Relaxed structures: W2MoS6

One point defect at a time was put into a sheet of W2MoS6: S vacancy (next to 3 W); S vacancy (next to 2 Mo and 1 W); Mo-on-S antisite (next to 2 Mo and 1 W). The perfect cell has 27 atoms. Its lattice was held, and the atoms relaxed.

A neutral S vacancy (next to 3 W) in a sheet of W2MoS6, 27-atom cell, relaxed in PBEsol:
26
Lattice="7.1324 6.1752 0 -8.9144 3.0883 0 0 0 16.1417" pbc="T T F"
S -2.311 2.727 6.512
S 2.918 3.722 6.513
S -5.418 3.803 6.513
S 0.012 4.739 6.511
S -2.975 5.833 6.525
S 5.404 5.875 6.512
S 2.376 6.862 6.473
S -0.607 7.956 6.511
Mo -4.166 2.401 8.041
Mo 3.56 5.489 8.041
W 0.604 6.521 8.042
W -1.124 1.386 8.102
W 1.173 3.37 8.105
W -7.169 3.484 8.105
W -1.768 4.444 8.075
Mo -4.785 5.484 8.077
W -2.37 7.57 8.075
S -2.38 2.719 9.628
S -5.366 3.752 9.63
S 2.947 3.789 9.63
S 0.028 4.802 9.631
S -2.974 5.833 9.623
S 5.337 5.857 9.628
S 2.378 6.862 9.591
S -0.568 7.904 9.631
S 0.596 1.716 9.708

A neutral S vacancy (next to 2 Mo and 1 W) in a sheet of W2MoS6, 27-atom cell, relaxed in PBEsol:
26
Lattice="7.1324 6.1752 0 -8.9144 3.0883 0 0 0 16.1417" pbc="T T F"
S 0.66 1.698 6.514
S -2.434 2.769 6.512
S 2.975 3.711 6.509
S 0.004 4.805 6.525
S -3.015 5.79 6.512
S 5.35 5.833 6.477
S 2.357 6.922 6.509
S -0.54 7.932 6.514
W -1.19 1.373 8.044
Mo 3.562 5.489 8.043
W -2.378 7.548 8.044
Mo -4.2 2.436 8.099
W -7.08 3.442 8.111
W 1.212 3.415 8.077
W -1.808 4.456 8.074
Mo -4.779 5.444 8.099
W 0.61 6.544 8.077
S 0.592 1.693 9.638
S -2.396 2.725 9.63
S 2.997 3.774 9.63
S 0.002 4.804 9.625
S -2.996 5.845 9.63
S 5.348 5.833 9.594
S 2.401 6.873 9.63
S -0.604 7.913 9.638
S -5.347 3.775 9.675

A neutral Mo-on-S antisite (next to 2 Mo and 1 W) in a sheet of W2MoS6, 27-atom cell, spin-polarized, relaxed in PBEsol:
27
Lattice="7.1324 6.1752 0 -8.9144 3.0883 0 0 0 16.1417" pbc="T T F"
Mo -5.566 3.733 6.196
S 0.711 1.71 6.525
S -2.435 2.779 6.506
S 2.979 3.695 6.502
S 0.017 4.807 6.522
S -3.013 5.781 6.506
S 5.363 5.836 6.479
S 2.355 6.938 6.502
S -0.488 7.94 6.525
W -1.179 1.38 8.045
Mo 3.57 5.491 8.04
W -2.365 7.546 8.045
Mo -4.197 2.424 8.117
W 1.209 3.443 8.091
W -1.78 4.461 8.07
Mo -4.78 5.456 8.117
W 0.617 6.516 8.091
W -7.102 3.438 8.198
S -2.362 2.74 9.63
S 2.983 3.804 9.641
S -0.001 4.804 9.648
S -2.959 5.844 9.63
S 5.358 5.835 9.59
S 2.399 6.839 9.641
S 0.558 1.755 9.672
S -5.331 3.778 9.728
S -0.613 7.842 9.672
